Crystal record: Sr3IrO6 (P21/c)

The starting structure is a calculated one from the Open Quantum Materials Database.

We optimised the atoms and lattice with plane-wave r2SCAN in VASP, keeping the symmetry. We then ran the hybrid HSE06 (VASP) on the result. For comparison we relaxed it with PBEsol (VASP).

Computing times, on virtual CPUs of a shared Intel Xeon server
Method | k-points | One run
r2SCAN (VASP) | 6×5×4 | 13 min on 16 CPUs
PBEsol (VASP) | 6×5×4 | 3.5 min on 16 CPUs
HSE06 (VASP) | 4×3×2 | 62 min on 16 CPUs
One run is the wall time to compute the 20-atom cell from scratch, at fixed geometry with those k-points, plus any analysis of its bands, orbitals and charges, which differs between methods.

Spin-orbit coupling is left out of the properties listed below, though the crystal holds Ir. The spins were started parallel, and another order may lie lower.

The crystal is monoclinic (P21/c). Its primitive cell in POSCAR format:
Sr3IrO6
1.0
5.8312 0 -0.0041
0 6.0764 0
-5.7692 0 8.3642
O Sr Ir
12 6 2
Direct
0.1807 0.5423 0.7808
0.8193 0.4577 0.2192
0.8193 0.0423 0.7192
0.1807 0.9577 0.2808
0.2756 0.1764 0.5456
0.7244 0.8236 0.4544
0.7244 0.6764 0.9544
0.2756 0.3236 0.0456
0.3924 0.7348 0.5613
0.6076 0.2652 0.4387
0.6076 0.2348 0.9387
0.3924 0.7652 0.0613
0 0.5 0.5
0 0 0
0.263 0.5542 0.2476
0.737 0.4458 0.7524
0.737 0.0542 0.2524
0.263 0.9458 0.7476
0.5 0.5 0
0.5 0 0.5

Band gap (eV): r2SCAN gives 0.54, HSE06 gives 1.68, PBEsol gives 0.00
Formation energy (eV/atom): r2SCAN gives −2.305, PBEsol gives −2.152
Spin moment per atom (μB): r2SCAN gives 0.30, HSE06 gives 0.30, PBEsol gives 0.29
Volume per atom (Å³): r2SCAN gives 14.81, PBEsol gives 14.56

In r2SCAN the valence edge is mainly O p and Ir d; the conduction edge is mainly Ir d and O p.

At 0 K, the machine-learned potential PET-OMat-S finds no imaginary vibration in a supercell of 80 atoms.